Relaxed structures: Zr2TiGeO8

The amount of N in Zr2TiGeO8 was varied, by putting it in place of one O atom (site 6 of 8) in cells of 36, 24 and 12 atoms. In each cell the atoms and the lattice relaxed.

Zr2TiGeO8 (Cm), relaxed in PBEsol (VASP):
{"group": "Cm", "cell": {"a": 11.652, "b": 3.859, "c": 7.401, "beta": 110.9}, "sites": [["Ge", "2a", 0.4773, 0.5, 0.9806], ["O", "2a", 0.046, 0, 0.7992], ["O", "2a", 0.0503, 0, 0.242], ["O", "2a", 0.187, 0, 0.6088], ["O", "2a", 0.2315, 0, 0.1037], ["O", "2a", 0.3035, 0.5, 0.4444], ["O", "2a", 0.308, 0.5, 0.8959], ["O", "2a", 0.4407, 0, 0.9597], ["O", "2a", 0.4467, 0, 0.4496], ["Ti", "2a", 0.2613, 0, 0.8857], ["Zr", "2a", 0.2497, 0, 0.3781], ["Zr", "2a", 0.4981, 0.5, 0.5023]]}

N substituting for O (site 6 of 8) in Zr2TiGeO8 (Cm), 4.17% N, spin-polarized, relaxed in PBEsol (VASP):
36
Lattice="2.1006 -7.0863 0 -4.6504 -3.5606 -5.7868 4.6504 3.5606 -5.7868" pbc="T T T"
O 0.634 0.193 -9.652
O 1.654 -3.5 -9.621
O -0.249 -7.983 -8.034
O 1.095 -5.723 -7.764
Ge 0.192 0.004 -7.76
Zr -1.021 -6.187 -7.749
O -0.942 -4.103 -7.694
Zr 1.054 -3.525 -7.701
Ti -2.191 -2.635 -7.736
O 2.953 -2.498 -7.674
O -0.048 -1.768 -7.687
O 1.958 0.536 -7.704
Zr -3.565 -7.051 -5.787
O -1.481 -6.334 -5.787
O 4.602 -4.485 -5.787
O 1.7 -3.651 -5.787
Ge -4.363 -3.463 -5.787
O -2.653 -2.703 -5.787
Zr 3.663 -2.706 -5.787
O 5.767 -2.149 -5.787
N 3.647 -0.528 -5.787
O 0.459 0.168 -5.787
Ti 2.263 0.826 -5.787
O 5.068 1.911 -5.787
O -0.942 -4.103 -3.879
Zr 1.054 -3.525 -3.872
O 2.953 -2.498 -3.899
O -0.048 -1.768 -3.887
O 1.958 0.536 -3.87
Zr -1.021 -6.187 -3.824
O 1.095 -5.723 -3.81
Ti -2.191 -2.635 -3.838
Ge 0.192 0.004 -3.813
O -0.249 -7.983 -3.539
O 1.654 -3.5 -1.952
O 0.634 0.193 -1.922

N substituting for O (site 6 of 8) in Zr2TiGeO8 (Cm), 6.25% N, spin-polarized, relaxed in PBEsol (VASP):
24
Lattice="-4.7538 -3.6136 1.913 0.0154 0.0111 7.7095 -6.8088 3.4443 -1.9358" pbc="T T T"
Ge -11.363 -0.128 -0.02
O -9.621 0.51 -0.013
Zr -3.153 0.801 -0.012
O -5.806 -2.281 1.894
N -7.89 -0.631 1.921
Zr -5.755 -0.056 1.927
O -11.067 0.074 1.908
Ti -9.257 0.748 1.911
O -3.73 0.874 1.919
O -6.518 1.754 1.928
O -2.19 -0.914 3.84
Ge -11.372 -0.116 3.837
O -5.081 -0.116 3.845
O -9.626 0.535 3.826
Zr -3.115 0.856 3.845
O -7.788 -0.621 5.744
O -5.775 -2.228 5.804
O -10.982 0.03 5.766
Zr -5.741 -0.032 5.773
Ti -9.164 0.686 5.755
O -3.766 0.901 5.769
O -6.6 1.744 5.787
O -2.258 -0.997 7.681
O -5.107 -0.103 7.707

N substituting for O (site 6 of 8) in Zr2TiGeO8 (Cm), 12.5% N, spin-polarized, relaxed in PBEsol (VASP):
12
Lattice="0 0 -3.8619 4.5475 3.5336 1.931 2.182 -7.1998 0" pbc="T T T"
O 4.842 -4.529 -1.931
O 1.783 -3.708 -1.931
Zr 3.691 -2.753 -1.931
O 5.702 -2.177 -1.931
N 3.485 -0.565 -1.931
O 0.345 0.179 -1.931
Ti 2.164 0.841 -1.931
O 5.059 1.793 -1.931
Ge 4.516 3.472 -1.931
Zr 1.132 -3.561 0
O 3.156 -2.716 0
O 1.774 0.726 0
